Relaxed structures: YIn2N3

Films of YIn2N3 with (10-10) faces were cut to different thicknesses. Each has the bulk's composition, and bare surfaces. Indices refer to the conventional cell of the ordered crystal (P-3m1). On the cubic axes of the simpler crystal in which In and Y aren't told apart, (10-10) is of the type {211}. The in-plane lattice was held at the bulk's, and all atoms relaxed.

The (10-10) surface of YIn2N3 (P-3m1), 5.9 Å film, relaxed in PBE (Quantum ESPRESSO):
12
Lattice="3.4085 0 0 0 8.1168 0 0 0 17.9181" pbc="T T F"
N 0 1.321 6.692
In 0 5.324 6.769
Y 1.704 0.108 7.396
N 1.704 4.252 7.674
In 0 2.655 8.333
N 0 6.852 8.433
N 1.704 1.265 9.486
In 1.704 5.461 9.585
N 0 3.865 10.244
Y 0 8.009 10.522
In 1.704 2.793 11.149
N 1.704 6.796 11.226

The (10-10) surface of YIn2N3 (P-3m1), 8.9 Å film, relaxed in PBE (Quantum ESPRESSO):
18
Lattice="3.4085 0 0 0 8.1168 0 0 0 20.869" pbc="T T F"
N 0 1.32 6.696
In 0 5.293 6.797
Y 1.704 0.177 7.351
N 1.704 4.191 7.661
In 0 2.659 8.402
N 0 6.796 8.463
N 1.704 1.354 9.458
In 1.704 5.435 9.548
Y 0 0 10.434
N 0 4.058 10.434
In 1.704 2.681 11.321
N 1.704 6.763 11.411
N 0 1.32 12.406
In 0 5.458 12.467
N 1.704 3.926 13.208
Y 1.704 7.94 13.518
In 0 2.824 14.072
N 0 6.797 14.173

The (10-10) surface of YIn2N3 (P-3m1), 11.8 Å film, relaxed in PBE (Quantum ESPRESSO):
24
Lattice="3.4085 0 0 0 8.1168 0 0 0 23.8199" pbc="T T F"
N 0 1.358 6.704
In 0 5.297 6.788
Y 1.704 0.2 7.335
N 1.704 4.206 7.677
In 0 2.672 8.437
N 0 6.812 8.445
N 1.704 1.357 9.472
In 1.704 5.451 9.543
Y 0 0.016 10.395
N 0 4.046 10.45
In 1.704 2.716 11.385
N 1.704 6.757 11.433
N 0 1.36 12.387
In 0 5.401 12.435
N 1.704 4.071 13.37
Y 1.704 8.1 13.425
In 0 2.666 14.277
N 0 6.76 14.348
N 1.704 1.304 15.375
In 1.704 5.445 15.383
N 0 3.911 16.143
Y 0 7.917 16.485
In 1.704 2.82 17.032
N 1.704 6.758 17.116
